K2TiRuO6 (Fm-3m)

The starting structure is a calculated one from the Alexandria database (agm004984944).

Structure relaxed by r2SCAN in our DFT code. Relaxed separately: the hybrid HSE06 (our DFT code) and PBEsol (our DFT code).

Computing times, on virtual CPUs of a shared AMD EPYC server
Method | k-points | One run
r2SCAN (our DFT code) | 7×7×7 | 18 s on 1 CPU
r2SCAN (VASP) | 7×7×7 | not given
PBEsol (our DFT code) | 7×7×7 | 13 s on 1 CPU
r2SCAN+D3(BJ)-ATM (our DFT code) | 7×7×7 | 12 s on 1 CPU
OFR2 (VASP) | 7×7×7 | not given
HSE06 (our DFT code) | 7×7×7 | 28 s on 6 CPUs
PBEsol+DMFT (w2dynamics) | 12×12×12 | not given
One run is the wall time to compute the 10-atom cell from scratch, at fixed geometry with those k-points, plus any analysis of its bands, orbitals and charges, which differs between methods. DMFT's k-points and times are for primitive cells, which can have fewer atoms, and one run covers its bands and all the iterations of its loop.

The resistivity is only the part that phonons cause in a perfect, ordered crystal, by the Boltzmann equation with harmonic phonons and no thermal expansion. In tests, half of 74 compounds measured 1.1 to 2 times r2SCAN's value, or 1.2 to 2.1 times PBEsol's, in part from their defects. A quarter measured more, carbides often several times as much, and a few about a third less than was computed. Oxides are less sure: in IrO₂, both functionals give only about a quarter of a clean crystal's value. HSE06 tends to make a metal's bands too wide and its moments too large, so a GGA is often nearer to measurement. The density of states is a broadened average over interpolated bands, and can be 20% or more from the value at the Fermi level itself.

Cubic, Fm-3m (No. 225), with a = 7.754 Å
O 24e (0, 0, 0.253)
K 8c (1/4, 1/4, 1/4)
Ti 4a (0, 0, 0)
Ru 4b (0, 0, 1/2)

At 0 K, PBEsol finds no imaginary vibration in a supercell of 80 atoms, though the machine-learned potential SevenNet-0 finds it unstable, with imaginary vibration at the zone centre (down to 229i cm⁻¹).

Property | Method and value
Formation energy (eV/atom) | r2SCAN gives −1.985, HSE06 gives −1.683, PBEsol gives −1.893
Volume per atom (Å³) | r2SCAN gives 11.65, HSE06 gives 11.49, PBEsol gives 11.54
Resistivity from phonons at 300 K (mean over directions), in μΩ cm | PBEsol gives 18.1
Bulk modulus (GPa) | HSE06 gives 189, PBEsol gives 179
Density of states at E_F (states/eV per atom) | r2SCAN gives 0.46, HSE06 gives 0.37, PBEsol gives 0.44

It has no band gap in r2SCAN, and the states at the Fermi level are mainly O p and Ru d. It has none in HSE06 either. The hybrid HSE06 in the program VASP has no result, as it failed a test of convergence. Dynamical mean-field theory (PBEsol+DMFT in w2dynamics; U = 4.8 eV and J = 0.62 eV on Ru d; a static U of 8 eV on O p) describes the paramagnet at 600 K. Such results depend on U and J, and some true Mott insulators stay metals. The paramagnet is a metal whose quasiparticles are damped, so its mass enhancement is rough. It has a mass enhancement of 1.6 and unscreened d moments of up to 0.8 μB.